Relaxed structures from a DFT study of Sc on Nb's site in Nb2O5 (C2/c)

They can include metastable forms and reference structures, such as a clean host or a free molecule. Learned potentials proposed many of the starting structures, and made any amorphous part.

A periodic cell (Nb19O50Sc, charge -2), relaxed in r2SCAN:
70
Lattice="6.3972 -7.3394 0.0298 -7.8231 -2.4465 5.3619 -4.9713 -7.3394 -5.4214" pbc="T T T"
Nb -0.644 -13.528 -4.062
O -5.381 -6.979 -4.071
Nb -3.537 -11.093 -4.048
Sc -3.534 -6.165 -3.997
O -1.739 -15.046 -3.399
O -1.739 -10.144 -3.414
O 2.089 -11.9 -2.879
O -4.263 -9.513 -2.895
O -7.089 -10.052 -2.555
O -0.679 -12.516 -2.519
O -0.711 -7.604 -2.518
O -3.225 -11.87 -2.031
O 3.158 -9.405 -1.997
O -3.226 -6.981 -1.972
O -6.053 -12.622 -1.415
Nb -1.473 -11.034 -1.376
Nb 2.1 -10.949 -1.357
O 0.323 -10.233 -1.359
Nb -7.817 -8.503 -1.39
Nb -4.241 -8.521 -1.371
O -6.029 -7.787 -1.36
Nb -1.447 -6.059 -1.351
Nb -4.332 -13.531 -1.317
Nb 2.14 -6.061 -1.337
O 0.357 -5.348 -1.338
O -8.823 -11.893 -0.763
O -2.4 -14.292 -0.702
O -2.446 -9.425 -0.695
O 3.949 -6.974 -0.679
O -2.46 -4.522 -0.703
O -4.961 -14.951 -0.313
O -4.971 -10.05 -0.195
O 1.436 -7.643 -0.213
O -4.978 -5.157 -0.201
O 1.427 -2.739 -0.157
O -7.801 -14.408 0.143
O -7.79 -9.493 0.138
O -1.404 -11.939 0.201
O -1.415 -7.052 0.182
O -1.43 -2.174 0.167
O -10.282 -10.213 0.576
O -3.942 -12.577 0.68
O -3.949 -7.688 0.692
O 2.432 -5.265 0.676
O -3.945 -2.799 0.696
O -6.767 -11.768 1.274
Nb -5 -11.057 1.326
Nb -8.593 -11.026 1.304
Nb -2.142 -8.62 1.325
O -6.756 -6.882 1.331
Nb -8.558 -6.168 1.317
Nb -4.982 -6.14 1.336
O -0.37 -4.432 1.323
Nb -2.158 -3.71 1.343
O -0.352 -9.325 1.358
Nb 1.435 -8.573 1.358
O -3.163 -10.139 1.999
O -9.517 -7.675 1.998
O -3.157 -5.258 1.988
O -5.688 -9.507 2.49
O 0.725 -7.029 2.458
O -5.663 -4.636 2.528
O -8.527 -5.152 2.84
O -2.123 -7.61 2.852
O -4.648 -6.989 3.364
O -4.652 -2.085 3.368
Nb -2.858 -10.969 4.032
O -1.072 -10.236 4.035
Nb -2.833 -6.074 4.032
Nb -5.683 -3.605 4.069

A periodic cell (Nb19O50Sc), relaxed in r2SCAN:
70
Lattice="6.3972 -7.3394 0.0298 -7.8231 -2.4465 5.3619 -4.9713 -7.3394 -5.4214" pbc="T T T"
Nb -0.692 -13.522 -4.068
Nb -3.528 -11.063 -4.067
O -5.451 -7.013 -4.075
Sc -3.606 -6.348 -4.082
O -1.767 -15.054 -3.384
O -1.722 -10.142 -3.402
O 2.848 -11.851 -2.937
O -4.255 -9.518 -2.897
O -0.763 -7.493 -2.625
O -0.662 -12.547 -2.507
O -7.107 -10.043 -2.54
O -3.172 -11.883 -2.012
O 3.156 -9.372 -1.966
O -3.238 -7.005 -1.971
O 0.435 -10.389 -1.52
O -6.076 -12.63 -1.412
Nb -1.501 -11.011 -1.448
Nb -7.821 -8.489 -1.393
Nb -4.265 -8.535 -1.362
O -6.037 -7.784 -1.354
O 0.301 -5.361 -1.386
Nb -4.377 -13.535 -1.251
Nb -1.484 -6.125 -1.281
Nb 2.094 -6.045 -1.342
Nb 2.204 -10.873 -1.164
O -8.835 -11.903 -0.773
O -2.404 -9.425 -0.713
O 3.918 -6.972 -0.683
O -2.443 -14.316 -0.633
O -2.43 -4.556 -0.6
O -5.016 -14.965 -0.312
O -4.955 -5.233 -0.276
O -4.956 -10.057 -0.192
O 1.406 -7.639 -0.214
O 1.42 -2.76 -0.192
O -7.774 -9.514 0.118
O -7.815 -14.403 0.163
O -1.362 -11.86 0.229
O -1.38 -7.085 0.236
O -1.447 -2.194 0.196
O -10.276 -10.244 0.534
O -3.937 -12.539 0.634
O -3.967 -2.816 0.631
O -3.937 -7.718 0.695
O 2.419 -5.266 0.67
Nb -8.566 -11.019 1.249
Nb -8.498 -5.961 1.245
O -6.761 -11.793 1.288
O -6.81 -6.889 1.318
Nb -4.99 -6.171 1.3
Nb -5.019 -11.029 1.352
O -0.347 -9.356 1.357
Nb -2.149 -8.662 1.356
Nb 1.379 -8.487 1.404
O -0.341 -4.459 1.378
Nb -2.104 -3.746 1.388
O -3.166 -10.162 2.023
O -3.184 -5.268 1.982
O -9.961 -7.397 2.167
O -5.711 -9.497 2.479
O 0.699 -7.006 2.471
O -5.678 -4.649 2.46
O -2.13 -7.635 2.868
O -8.528 -5.124 2.858
O -4.657 -2.093 3.345
O -4.672 -6.993 3.355
Nb -2.853 -6.104 4.026
Nb -5.669 -3.631 4.006
Nb -2.846 -10.942 4.089
O -1.054 -10.24 4.063

A periodic cell (Nb47O120Sc, charge -2), relaxed in r2SCAN:
168
Lattice="-12.7944 0 -0.0595 -3.5454 7.3394 -10.813 -3.5454 -7.3394 -10.813" pbc="T T T"
O -7.529 0.378 -20.27
O -10.285 -0.368 -19.616
O -12.81 0.263 -19.118
O -15.641 -0.29 -18.763
O -11.762 -2.095 -18.261
O -18.159 0.348 -18.233
Nb -9.961 -1.17 -17.604
Nb -6.383 -1.184 -17.579
O -8.173 -0.464 -17.57
Nb -12.791 1.248 -17.579
Nb -16.365 1.266 -17.615
O -14.572 1.978 -17.576
O -17.373 -2.095 -16.963
O -17.379 2.813 -16.955
O -10.972 0.362 -16.932
O -7.097 -2.736 -16.417
O -13.479 -0.289 -16.399
O -7.098 2.162 -16.407
O -9.959 -2.179 -16.074
O -16.354 0.275 -16.072
O -9.946 2.717 -16.04
O -12.469 -2.837 -15.57
O -6.083 -0.376 -15.52
O -12.468 2.088 -15.542
O -8.87 -4.454 -14.903
Nb -10.654 -3.718 -14.901
Nb -7.091 -3.716 -14.879
O -15.286 -2.005 -14.928
Nb -17.063 -1.266 -14.922
Nb -13.489 -1.313 -14.87
O -8.881 0.453 -14.887
Nb -10.678 1.174 -14.879
Nb -7.1 1.172 -14.875
O -15.284 2.902 -14.898
Nb -17.073 3.628 -14.909
Nb -13.503 3.642 -14.884
O -11.688 -0.367 -14.254
O -5.294 -2.813 -14.214
O -5.29 2.075 -14.205
O -11.667 4.508 -14.237
O -14.168 -4.587 -13.818
O -7.82 -2.18 -13.722
O -14.223 0.263 -13.735
O -7.805 2.727 -13.715
O -14.172 5.155 -13.711
O -17.051 -5.166 -13.393
O -10.636 -2.751 -13.363
O -17.063 -0.288 -13.383
O -17.058 4.61 -13.371
O -10.647 2.147 -13.339
O -13.158 -2.088 -12.876
O -13.172 2.786 -12.854
O -6.781 -4.534 -12.841
O -6.798 0.355 -12.831
O -6.783 5.259 -12.824
Nb -11.374 -6.069 -12.199
Nb -7.809 -6.065 -12.177
O -9.587 -5.34 -12.212
Nb -14.294 -3.778 -12.153
Nb -4.981 -3.613 -12.162
O -16.01 -2.859 -12.25
Nb -11.454 -1.241 -12.191
Nb -7.859 -1.184 -12.188
O -9.624 -0.486 -12.226
Nb -4.991 1.25 -12.164
Nb -14.206 1.252 -12.208
O -15.998 1.974 -12.211
Nb -11.37 3.696 -12.185
Nb -7.801 3.712 -12.178
O -9.583 4.43 -12.186
Nb -14.193 6.193 -12.173
Nb -4.979 6.162 -12.156
O -12.375 5.226 -11.569
O -12.359 -4.524 -11.545
O -6.014 -2.088 -11.512
O -12.409 0.354 -11.53
O -6.005 2.801 -11.513
O -14.923 -5.192 -11.174
O -14.929 4.583 -11.068
O -8.535 -2.723 -11.014
O -14.926 -0.286 -11.039
O -8.526 2.156 -11.028
O -8.528 7.063 -11.026
O -11.343 -7.054 -10.667
O -4.981 -4.612 -10.635
O -11.359 -2.165 -10.636
O -4.981 0.27 -10.628
O -11.366 2.713 -10.644
O -4.975 5.157 -10.635
O -7.531 -5.253 -10.164
O -13.894 -2.817 -10.174
O -13.895 2.074 -10.16
O -13.836 6.89 -10.234
O -7.505 -0.37 -10.146
O -7.5 4.527 -10.139
Nb -5.639 -6.192 -9.477
O -10.309 -4.447 -9.484
Nb -12.105 -3.742 -9.486
Nb -8.521 -3.738 -9.489
O -3.914 -1.997 -9.468
Nb -14.914 -1.287 -9.514
Nb -5.705 -1.287 -9.478
O -10.303 0.444 -9.488
Nb -12.09 1.168 -9.499
Nb -8.521 1.173 -9.491
O -3.912 2.898 -9.46
Nb -14.916 3.624 -9.526
Nb -5.698 3.624 -9.469
O -10.314 5.36 -9.523
Nb -12.137 6.097 -9.507
Nb -8.542 6.076 -9.489
Sc -14.909 -6.184 -9.445
O -13.07 -5.251 -8.808
O -6.725 -2.816 -8.82
O -13.116 -0.37 -8.846
O -6.716 2.074 -8.826
O -13.109 4.51 -8.844
O -2.887 -4.563 -8.31
O -9.245 -2.171 -8.32
O -2.844 0.271 -8.298
O -9.237 2.728 -8.346
O -2.831 5.168 -8.303
O -12.088 -2.725 -7.961
O -12.087 2.15 -7.96
O -5.695 -5.17 -7.926
O -5.695 -0.289 -7.948
O -5.684 4.607 -7.936
O -14.607 -2.079 -7.472
O -14.608 2.798 -7.468
O -8.235 -4.545 -7.439
O -8.21 0.357 -7.449
Nb -6.395 -3.669 -6.781
Nb -2.843 -3.641 -6.781
Nb -12.797 -1.197 -6.8
Nb -9.219 -1.198 -6.786
O -11.015 -0.469 -6.787
Nb -6.404 1.25 -6.779
Nb -2.83 1.252 -6.764
O -4.618 1.978 -6.775
Nb -12.806 3.707 -6.811
Nb -9.232 3.7 -6.801
O -11.017 4.426 -6.803
O -4.634 -2.896 -6.743
O -7.436 -2.102 -6.127
O -13.824 0.354 -6.15
O -7.424 2.796 -6.143
O -9.942 2.135 -5.674
O -9.962 -2.726 -5.615
O -3.551 -0.283 -5.599
O -12.796 -2.172 -5.258
O -12.796 2.718 -5.276
O -6.391 0.265 -5.248
O -2.523 -2.802 -4.682
O -8.914 -0.365 -4.739
O -2.522 2.078 -4.716
O -5.333 -1.992 -4.064
Nb -7.132 -1.277 -4.079
Nb -3.554 -1.267 -4.06
O -11.728 0.453 -4.099
Nb -13.515 1.177 -4.106
Nb -9.948 1.204 -4.103
O -1.738 -0.363 -3.385
O -8.119 2.068 -3.447
O -4.256 0.276 -2.899
O -7.108 -0.291 -2.547
O -9.625 0.37 -2.063
O -12.442 -0.46 -1.417
O -2.461 0.361 -0.695

A periodic cell (Nb47O120Sc), relaxed in r2SCAN:
168
Lattice="-12.7944 0 -0.0595 -3.5454 7.3394 -10.813 -3.5454 -7.3394 -10.813" pbc="T T T"
O -7.591 0.359 -20.261
O -10.318 -0.372 -19.621
O -12.825 0.267 -19.127
O -15.691 -0.152 -18.872
O -11.773 -2.091 -18.265
O -18.173 0.342 -18.223
Nb -9.973 -1.174 -17.6
Nb -6.4 -1.197 -17.573
O -8.184 -0.471 -17.567
Nb -12.825 1.239 -17.588
O -14.609 1.974 -17.617
Nb -16.389 1.214 -17.546
O -17.374 -2.081 -16.955
O -10.983 0.367 -16.939
O -17.325 2.807 -16.863
O -7.055 2.127 -16.493
O -7.104 -2.737 -16.411
O -13.495 -0.274 -16.4
O -9.968 -2.169 -16.063
O -9.927 2.738 -16.063
O -16.314 0.26 -16.02
O -12.481 -2.819 -15.569
O -12.45 2.094 -15.565
O -6.072 -0.369 -15.513
O -8.894 -4.455 -14.902
Nb -10.675 -3.701 -14.896
Nb -7.122 -3.721 -14.874
O -15.302 -2.017 -14.922
Nb -17.095 -1.301 -14.891
Nb -13.524 -1.314 -14.872
O -8.871 0.472 -14.917
Nb -10.664 1.186 -14.91
Nb -7.087 1.196 -14.911
O -15.232 2.886 -14.867
Nb -16.986 3.611 -14.888
Nb -13.446 3.662 -14.908
O -11.657 4.525 -14.258
O -5.316 -2.829 -14.2
O -11.685 -0.358 -14.246
O -5.286 2.1 -14.215
O -14.177 -4.594 -13.802
O -7.797 2.744 -13.763
O -14.176 5.168 -13.756
O -7.831 -2.176 -13.719
O -14.22 0.275 -13.738
O -17.068 -5.165 -13.374
O -17.078 -0.293 -13.374
O -10.642 2.162 -13.372
O -17.053 4.644 -13.382
O -10.65 -2.745 -13.348
O -13.16 -2.077 -12.884
O -6.809 0.366 -12.85
O -13.157 2.807 -12.867
O -6.78 5.262 -12.858
O -6.805 -4.533 -12.832
O -16.035 -2.852 -12.257
Nb -11.467 -1.158 -12.279
Nb -11.401 -6.052 -12.202
Nb -7.842 -6.049 -12.168
O -9.609 -5.32 -12.211
Nb -7.854 -1.168 -12.195
O -9.636 -0.469 -12.241
Nb -14.222 1.299 -12.231
Nb -5.003 1.254 -12.171
O -16.017 2.002 -12.24
Nb -11.353 3.703 -12.197
Nb -7.793 3.71 -12.208
O -9.571 4.442 -12.211
Nb -14.198 6.179 -12.212
Nb -4.978 6.177 -12.165
Nb -14.325 -3.775 -12.14
Nb -5 -3.617 -12.145
O -12.417 0.377 -11.553
O -12.368 5.237 -11.576
O -12.391 -4.522 -11.485
O -6.04 -2.085 -11.519
O -6.012 2.809 -11.526
O -14.96 -5.179 -11.152
O -14.952 -0.229 -11.051
O -8.529 2.161 -11.057
O -14.926 4.587 -11.09
O -8.57 -2.715 -11.011
O -8.544 7.065 -11.037
O -11.337 -7.055 -10.692
O -11.353 2.726 -10.658
O -4.99 -4.604 -10.609
O -11.345 -2.066 -10.62
O -4.994 0.279 -10.632
O -4.988 5.169 -10.647
O -13.829 6.887 -10.275
O -7.566 -5.25 -10.172
O -13.906 -2.736 -10.217
O -7.516 -0.362 -10.154
O -13.89 2.1 -10.174
O -7.508 4.531 -10.158
Nb -12.061 -3.5 -9.581
Sc -14.984 -6.34 -9.528
Nb -5.703 -6.192 -9.492
O -10.381 -4.43 -9.477
Nb -8.558 -3.721 -9.493
O -3.914 -1.982 -9.481
Nb -5.716 -1.276 -9.483
Nb -14.941 -1.213 -9.526
O -10.308 0.465 -9.495
Nb -12.093 1.197 -9.499
Nb -8.528 1.193 -9.51
O -3.911 2.912 -9.471
Nb -14.922 3.643 -9.536
Nb -5.701 3.634 -9.479
O -10.321 5.354 -9.509
Nb -12.122 6.085 -9.539
Nb -8.539 6.07 -9.503
O -6.742 -2.821 -8.846
O -13.117 -0.339 -8.841
O -6.718 2.083 -8.838
O -13.11 4.541 -8.842
O -13.52 -4.944 -8.648
O -14.904 -4.519 -8.406
O -9.241 2.738 -8.355
O -9.256 -2.167 -8.325
O -2.853 0.31 -8.302
O -2.838 5.188 -8.319
O -12.095 -2.668 -7.958
O -12.084 2.175 -7.96
O -5.693 -5.193 -7.94
O -5.698 -0.292 -7.948
O -5.697 4.614 -7.944
O -8.206 0.369 -7.463
O -14.61 2.824 -7.472
O -8.219 -4.546 -7.44
O -14.615 -2.013 -7.442
O -4.533 -3.034 -6.917
Nb -6.421 -3.68 -6.815
Nb -9.204 -1.177 -6.795
Nb -12.779 -1.137 -6.775
O -10.995 -0.438 -6.78
Nb -6.411 1.273 -6.793
Nb -2.835 1.294 -6.762
O -4.622 1.999 -6.777
Nb -12.803 3.725 -6.804
Nb -9.24 3.707 -6.809
O -11.023 4.457 -6.805
Nb -2.743 -3.524 -6.604
O -7.403 -2.095 -6.162
O -13.824 0.388 -6.149
O -7.435 2.806 -6.144
O -9.955 2.151 -5.674
O -9.941 -2.725 -5.646
O -3.546 -0.279 -5.611
O -12.797 -2.161 -5.257
O -6.39 0.283 -5.262
O -12.801 2.739 -5.265
O -2.526 -2.808 -4.766
O -8.905 -0.359 -4.753
O -2.537 2.083 -4.715
O -5.319 -1.988 -4.121
Nb -7.121 -1.242 -4.091
O -11.736 0.458 -4.103
Nb -13.515 1.203 -4.101
Nb -9.956 1.214 -4.108
Nb -3.58 -1.188 -4.033
O -1.742 -0.352 -3.398
O -8.133 2.08 -3.444
O -4.294 0.3 -2.924
O -7.092 -0.274 -2.558
O -9.62 0.37 -2.074
O -12.437 -0.441 -1.396
O -2.488 0.368 -0.719

A periodic cell (Nb19O50Sc), relaxed in r2SCAN:
70
Lattice="6.3972 -7.3394 0.0298 -7.8231 -2.4465 5.3619 -4.9713 -7.3394 -5.4214" pbc="T T T"
Nb -3.555 -10.975 -4.166
Nb -0.711 -13.482 -4.053
O -5.444 -6.909 -4.076
Sc -3.648 -6.129 -3.719
O -1.781 -14.984 -3.368
O -1.758 -10.085 -3.432
O 2.025 -11.772 -2.926
O -4.267 -9.448 -2.932
O -0.738 -12.43 -2.516
O -7.024 -10.041 -2.534
O -0.725 -7.585 -2.509
O -3.262 -11.771 -2.115
O 3.171 -9.389 -1.991
O -3.27 -6.964 -1.899
Nb -4.14 -13.244 -1.417
Nb -1.371 -10.915 -1.361
Nb -7.865 -8.526 -1.418
Nb -4.281 -8.541 -1.353
Nb 2.14 -6.049 -1.354
O -6.002 -12.791 -1.291
Nb 2.15 -10.938 -1.327
O 0.366 -10.151 -1.276
O -6.092 -7.811 -1.335
Nb -1.409 -6.044 -1.335
O 0.358 -5.305 -1.336
O -2.551 -14.326 -0.689
O -8.845 -11.839 -0.723
O -2.479 -9.404 -0.712
O 3.924 -6.943 -0.675
O -2.46 -4.503 -0.705
O 1.384 -2.709 -0.299
O -4.985 -10.106 -0.221
O 1.417 -7.55 -0.169
O -4.979 -5.144 -0.222
O -10.577 -9.067 -0.134
O -1.512 -11.947 0.131
O -7.91 -9.513 0.141
O -7.83 -14.371 0.152
O -1.426 -7.029 0.212
O -1.393 -2.152 0.178
O -4.035 -12.693 0.649
O -3.912 -2.746 0.643
O -10.457 -10.279 0.718
O -3.979 -7.677 0.704
O 2.415 -5.187 0.668
Nb -8.459 -11.048 1.331
Nb -4.933 -11.041 1.346
O -0.379 -9.302 1.326
Nb -2.165 -8.559 1.337
Nb 1.406 -8.585 1.346
O -6.766 -6.858 1.311
Nb -8.57 -6.186 1.333
Nb -4.995 -6.099 1.343
O -0.355 -4.41 1.347
Nb -2.141 -3.679 1.35
O -6.721 -11.791 1.352
O -3.188 -10.137 1.967
O -3.154 -5.217 2.003
O -9.556 -7.664 2.053
O -5.713 -9.505 2.477
O -5.691 -4.562 2.476
O 0.678 -7.12 2.64
O -8.568 -5.128 2.81
O -2.15 -7.607 2.889
O -4.522 -2.175 3.158
O -4.66 -6.949 3.362
O -1.108 -10.235 3.93
Nb -2.872 -10.944 4.049
Nb -2.868 -6.047 4.044
Nb -5.698 -3.533 4.019

A periodic cell (Nb19O50Sc), relaxed in HSE06:
70
Lattice="6.3972 -7.3394 0.0298 -7.8231 -2.4465 5.3619 -4.9713 -7.3394 -5.4214" pbc="T T T"
Nb -0.724 -13.518 -4.084
Nb -3.513 -11.053 -4.053
O -5.478 -6.916 -4.076
Sc -3.596 -6.348 -4.048
O -1.772 -15.032 -3.374
O -1.706 -10.107 -3.395
O 2.87 -11.889 -2.902
O -4.221 -9.52 -2.835
O -0.808 -7.475 -2.691
O -0.706 -12.513 -2.585
O -7.145 -10.032 -2.621
O -3.149 -11.868 -2.017
O 3.16 -9.406 -1.972
O -3.246 -7.04 -1.951
Nb -1.525 -11.015 -1.475
O 0.472 -10.476 -1.499
O -6.085 -12.73 -1.4
Nb -7.83 -8.5 -1.412
O -6.04 -7.885 -1.368
O 0.307 -5.463 -1.381
Nb -4.253 -8.549 -1.34
Nb -1.493 -6.127 -1.3
Nb 2.11 -6.059 -1.331
Nb -4.377 -13.565 -1.223
Nb 2.219 -10.865 -1.146
O -8.828 -11.93 -0.763
O -2.402 -9.457 -0.709
O 3.923 -7.006 -0.676
O -2.424 -14.346 -0.628
O -2.418 -4.58 -0.592
O -4.969 -14.953 -0.288
O -4.918 -5.218 -0.192
O -4.933 -10.041 -0.122
O 1.436 -7.613 -0.129
O 1.453 -2.746 -0.119
O -7.816 -9.528 0.044
O -7.853 -14.425 0.09
O -1.468 -2.202 0.123
O -1.393 -11.875 0.161
O -1.427 -7.094 0.168
O -10.265 -10.244 0.517
O -3.947 -12.524 0.625
O -3.969 -2.797 0.601
O -3.947 -7.696 0.695
O 2.402 -5.232 0.664
Nb -8.584 -11.005 1.237
Nb -8.493 -5.936 1.206
O -6.755 -11.678 1.294
Nb -2.167 -8.645 1.347
O -6.796 -6.781 1.314
Nb -4.964 -6.159 1.323
Nb -5.003 -11.025 1.364
O -0.36 -9.253 1.362
Nb 1.383 -8.475 1.432
O -0.339 -4.363 1.389
Nb -2.11 -3.741 1.362
O -3.159 -10.129 2.026
O -3.169 -5.242 1.989
O -9.981 -7.392 2.185
O 0.736 -7.028 2.535
O -5.638 -4.667 2.534
O -5.676 -9.521 2.551
O -2.166 -7.623 2.81
O -8.559 -5.101 2.773
O -4.67 -2.122 3.339
O -4.684 -7.027 3.356
Nb -2.873 -6.109 4.016
Nb -5.65 -3.64 4.021
Nb -2.856 -10.948 4.069
O -1.051 -10.339 4.072

A periodic cell (Nb19O50Sc, charge -2), relaxed in HSE06:
70
Lattice="6.3972 -7.3394 0.0298 -7.8231 -2.4465 5.3619 -4.9713 -7.3394 -5.4214" pbc="T T T"
Nb -0.677 -13.52 -4.073
O -5.421 -6.871 -4.074
Nb -3.529 -11.082 -4.034
Sc -3.519 -6.16 -3.991
O -1.741 -15.03 -3.39
O -1.734 -10.119 -3.412
O 2.125 -11.91 -2.797
O -4.227 -9.517 -2.829
O -0.725 -12.494 -2.584
O -7.124 -10.042 -2.622
O -0.751 -7.593 -2.592
O -3.217 -11.879 -2.039
O 3.157 -9.43 -2.001
O -3.226 -7.014 -1.973
O -6.065 -12.728 -1.414
Nb -1.491 -11.037 -1.393
O 0.325 -10.334 -1.354
Nb -7.825 -8.514 -1.402
Nb -4.226 -8.529 -1.351
O -6.027 -7.891 -1.364
Nb -1.457 -6.073 -1.364
Nb -4.322 -13.54 -1.304
Nb 2.109 -10.951 -1.335
Nb 2.151 -6.073 -1.324
O 0.358 -5.455 -1.342
O -8.814 -11.924 -0.757
O -2.388 -14.328 -0.692
O -2.445 -9.446 -0.689
O 3.949 -7.003 -0.677
O -2.449 -4.555 -0.699
O -4.916 -14.912 -0.284
O -4.932 -10.037 -0.125
O 1.466 -7.626 -0.14
O -4.943 -5.142 -0.132
O 1.46 -2.727 -0.093
O -7.842 -14.424 0.075
O -1.444 -11.95 0.128
O -7.821 -9.513 0.068
O -1.449 -7.066 0.116
O -1.466 -2.184 0.099
O -10.261 -10.217 0.557
O -3.948 -12.557 0.678
O -3.952 -7.659 0.689
O 2.409 -5.231 0.665
O -3.948 -2.77 0.696
O -6.754 -11.667 1.284
Nb -8.603 -11.028 1.285
Nb -4.984 -11.05 1.341
Nb -2.154 -8.609 1.313
O -6.75 -6.774 1.329
Nb -8.563 -6.152 1.306
O -0.372 -4.327 1.33
Nb -2.171 -3.701 1.327
O -0.355 -9.222 1.356
Nb 1.446 -8.564 1.378
Nb -4.967 -6.132 1.352
O -3.151 -10.108 2.004
O -9.489 -7.639 2.004
O -3.152 -5.228 1.99
O 0.761 -7.052 2.524
O -5.653 -9.524 2.557
O -5.626 -4.652 2.591
O -2.162 -7.597 2.788
O -8.561 -5.129 2.776
O -4.66 -7.018 3.36
O -4.657 -2.115 3.368
Nb -2.871 -10.974 4.017
O -1.066 -10.343 4.044
Nb -2.85 -6.083 4.017
Nb -5.665 -3.62 4.078

A periodic cell (Nb19O50Sc, charge -1, net moment 1 μB), relaxed in HSE06:
70
Lattice="6.3972 -7.3394 0.0298 -7.8231 -2.4465 5.3619 -4.9713 -7.3394 -5.4214" pbc="T T T"
Nb -0.689 -13.519 -4.061
Nb -3.52 -11.036 -4.078
O -5.426 -6.859 -4.066
Sc -3.516 -6.235 -3.892
O -1.752 -15.022 -3.382
O -1.738 -10.115 -3.408
O 2.124 -11.91 -2.811
O -4.224 -9.502 -2.833
O -0.75 -12.478 -2.575
O -7.139 -10.046 -2.604
O -0.757 -7.591 -2.59
O -3.235 -11.854 -2.045
O 3.169 -9.435 -2
O -3.232 -7.022 -1.94
Nb -4.218 -13.387 -1.42
O -6.026 -12.823 -1.353
Nb -1.41 -10.984 -1.383
Nb -7.821 -8.535 -1.415
O -6.046 -7.886 -1.363
Nb -1.431 -6.077 -1.353
Nb 2.157 -10.973 -1.337
O 0.363 -10.308 -1.326
Nb -4.235 -8.547 -1.332
Nb 2.157 -6.08 -1.322
O 0.367 -5.445 -1.331
O -8.811 -11.924 -0.761
O -2.53 -14.375 -0.694
O -2.443 -9.451 -0.692
O 3.947 -6.999 -0.665
O -2.44 -4.552 -0.69
O -4.885 -14.962 -0.29
O -4.939 -10.049 -0.13
O 1.469 -7.617 -0.136
O -4.934 -5.148 -0.139
O 1.448 -2.717 -0.137
O -7.842 -14.426 0.089
O -1.461 -11.976 0.088
O -7.825 -9.511 0.065
O -1.444 -7.067 0.127
O -1.462 -2.182 0.105
O -10.264 -10.213 0.551
O -3.953 -12.556 0.674
O -3.955 -7.666 0.698
O 2.412 -5.209 0.674
O -3.942 -2.768 0.696
O -6.76 -11.664 1.29
Nb -4.984 -11.057 1.347
Nb -8.599 -11.021 1.279
Nb -2.16 -8.604 1.328
O -6.766 -6.766 1.302
Nb -8.591 -6.152 1.316
Nb -4.98 -6.135 1.347
Nb -2.16 -3.709 1.331
O -0.355 -9.222 1.353
Nb 1.444 -8.587 1.363
O -0.361 -4.318 1.358
O -3.156 -10.111 2.004
O -9.503 -7.647 2.02
O -3.136 -5.227 1.99
O 0.753 -7.013 2.504
O -5.654 -9.524 2.56
O -5.622 -4.646 2.575
O -2.161 -7.606 2.805
O -8.56 -5.132 2.778
O -4.672 -2.102 3.346
O -4.653 -7.012 3.365
Nb -2.869 -10.968 4.026
O -1.067 -10.336 4.033
Nb -2.87 -6.104 4.028
Nb -5.667 -3.6 4.054

A periodic cell (Nb19O50Sc), relaxed in DD-RSH-CAM:
70
Lattice="6.3972 -7.3394 0.0298 -7.8231 -2.4465 5.3619 -4.9713 -7.3394 -5.4214" pbc="T T T"
Nb -0.726 -13.517 -4.093
Nb -3.514 -11.047 -4.052
O -5.477 -6.876 -4.066
Sc -3.584 -6.353 -4.012
O -1.77 -15.02 -3.363
O -1.701 -10.09 -3.392
O 2.881 -11.904 -2.894
O -4.206 -9.524 -2.82
O -0.829 -7.455 -2.719
O -0.721 -12.493 -2.616
O -7.166 -10.025 -2.649
O -3.139 -11.854 -2.028
O 3.164 -9.42 -1.987
O -3.255 -7.055 -1.947
Nb -1.535 -11.016 -1.502
O 0.491 -10.501 -1.498
O -6.09 -12.774 -1.386
Nb -7.828 -8.505 -1.423
O -6.04 -7.923 -1.368
O 0.311 -5.503 -1.376
Nb -4.248 -8.564 -1.33
Nb -1.497 -6.128 -1.31
Nb 2.113 -6.072 -1.319
Nb -4.388 -13.589 -1.186
Nb 2.222 -10.863 -1.135
O -8.829 -11.939 -0.755
O -2.404 -9.469 -0.71
O 3.927 -7.023 -0.666
O -2.416 -14.355 -0.619
O -2.414 -4.59 -0.585
O -4.96 -14.972 -0.269
O -4.901 -5.21 -0.168
O -4.918 -10.036 -0.101
O 1.451 -7.598 -0.096
O 1.463 -2.737 -0.104
O -7.827 -9.539 0.018
O -7.872 -14.437 0.065
O -1.398 -11.876 0.138
O -1.447 -7.103 0.143
O -1.478 -2.214 0.097
O -10.262 -10.241 0.506
O -3.952 -12.523 0.611
O -3.972 -2.786 0.589
O -3.949 -7.687 0.69
O 2.399 -5.216 0.661
Nb -8.588 -10.991 1.225
Nb -8.479 -5.914 1.179
O -6.752 -11.638 1.294
Nb -2.178 -8.631 1.339
O -6.785 -6.744 1.312
Nb -4.953 -6.148 1.333
Nb -4.999 -11.021 1.373
O -0.366 -9.21 1.365
O -0.341 -4.331 1.395
Nb -2.112 -3.737 1.35
Nb 1.376 -8.457 1.453
O -3.159 -10.116 2.028
O -3.162 -5.232 1.997
O -9.984 -7.403 2.206
O -5.662 -9.535 2.576
O 0.751 -7.028 2.565
O -5.62 -4.675 2.558
O -8.573 -5.092 2.741
O -2.181 -7.614 2.792
O -4.676 -2.127 3.33
O -4.688 -7.043 3.355
Nb -2.887 -6.115 4.01
Nb -5.65 -3.64 4.028
O -7.452 -3.039 4.038
Nb -2.86 -10.963 4.054
